Computed properties of ZrCrAlC (P63mc)

This crystal was derived from ZrTiAlC (P63mc; itself made from Ti2AlC by substitution) by replacing Ti by Cr.

The geometry is from PBEsol (GPAW, 550 eV cutoff) under symmetry constraints. Values from the machine-learned potential SevenNet-l3i5 follow a separate relaxation.

Computing times, on virtual CPUs of a shared server
Method | k-points | One run
PBEsol (GPAW) | 15×15×3 | 2.5 min on 4 CPUs
SevenNet-l3i5 | n/a | under 1 s on 1 CPU
One run is the wall time to compute the 8-atom cell from scratch, at fixed geometry with those k-points, plus any analysis of its bands, orbitals and charges, which differs between methods.

The density of states is a broadened average over interpolated bands, and can be 20% or more from the value at the Fermi level itself. The formation energy's elemental references include diamond-cubic C. The spins were started parallel, and another order may lie lower.

The crystal is hexagonal, P63mc (No. 186), with a = 3.048 Å, c = 13.620 Å. Its sites are C 2a (0, 0, 0.0167); Al 2b (2/3, 1/3, 0.2346); Cr 2b (1/3, 2/3, 0.0853); Zr 2b (1/3, 2/3, 0.4133).

Property | Method and value
Formation energy (eV/atom) | PBEsol gives −0.371, SevenNet-l3i5 gives −0.323
Spin moment per atom (μB) | PBEsol gives 0.16
Volume per atom (Å³) | PBEsol gives 13.69, SevenNet-l3i5 gives 14.31
Bulk modulus (GPa) | SevenNet-l3i5 gives 140
Density of states at E_F (states/eV per atom) | PBEsol gives 0.54

It has no band gap in PBEsol, and the states at the Fermi level are mainly Cr d.

At 0 K, SevenNet-l3i5 finds no imaginary vibration in a supercell of 32 atoms.